Relaxed structures: Au2Al

In Au2Al, every Al atom was replaced by Mg, Ga or In. Each began in the structure of Au2Al, and the atoms and the lattice relaxed within its symmetry.

Au2Al (P63/mmc), unstable to distortion according to a learned potential, relaxed in LDA (SIESTA):
{"group": "P6_3/mmc", "cell": {"a": 4.477, "c": 5.544}, "sites": [["Al", "2d", "1/3", "2/3", 0.75], ["Au", "2a", 0, 0, 0], ["Au", "2c", "1/3", "2/3", 0.25]]}

Au2Mg (P63/mmc), relaxed in PBEsol (VASP):
{"group": "P6_3/mmc", "cell": {"a": 4.58, "c": 5.632}, "sites": [["Au", "2a", 0, 0, 0], ["Au", "2c", "1/3", "2/3", 0.25], ["Mg", "2d", "1/3", "2/3", 0.75]]}

Au2Ga (P63/mmc), unstable to distortion according to a learned potential, relaxed in r2SCAN (VASP):
{"group": "P6_3/mmc", "cell": {"a": 4.578, "c": 5.658}, "sites": [["Au", "2a", 0, 0, 0], ["Au", "2c", "1/3", "2/3", 0.25], ["Ga", "2d", "1/3", "2/3", 0.75]]}

Au2Ga (P63/mmc), unstable to distortion according to a learned potential, relaxed in PBEsol (VASP):
{"group": "P6_3/mmc", "cell": {"a": 4.549, "c": 5.589}, "sites": [["Au", "2a", 0, 0, 0], ["Au", "2c", "1/3", "2/3", 0.25], ["Ga", "2d", "1/3", "2/3", 0.75]]}

Au2In (P63/mmc), unstable to distortion according to a learned potential, relaxed in LDA (SIESTA):
{"group": "P6_3/mmc", "cell": {"a": 4.721, "c": 5.665}, "sites": [["Au", "2a", 0, 0, 0], ["Au", "2c", "1/3", "2/3", 0.25], ["In", "2d", "1/3", "2/3", 0.75]]}

Au2Mg (P63/mmc), held on the lattice of Au2Al, relaxed in r2SCAN (VASP):
{"group": "P6_3/mmc", "cell": {"a": 4.515, "c": 5.628}, "sites": [["Au", "2a", 0, 0, 0], ["Au", "2c", "1/3", "2/3", 0.25], ["Mg", "2d", "1/3", "2/3", 0.75]]}

Au2Mg (P63/mmc), held on the lattice of Au2Al, relaxed in PBEsol (VASP):
{"group": "P6_3/mmc", "cell": {"a": 4.496, "c": 5.582}, "sites": [["Au", "2a", 0, 0, 0], ["Au", "2c", "1/3", "2/3", 0.25], ["Mg", "2d", "1/3", "2/3", 0.75]]}
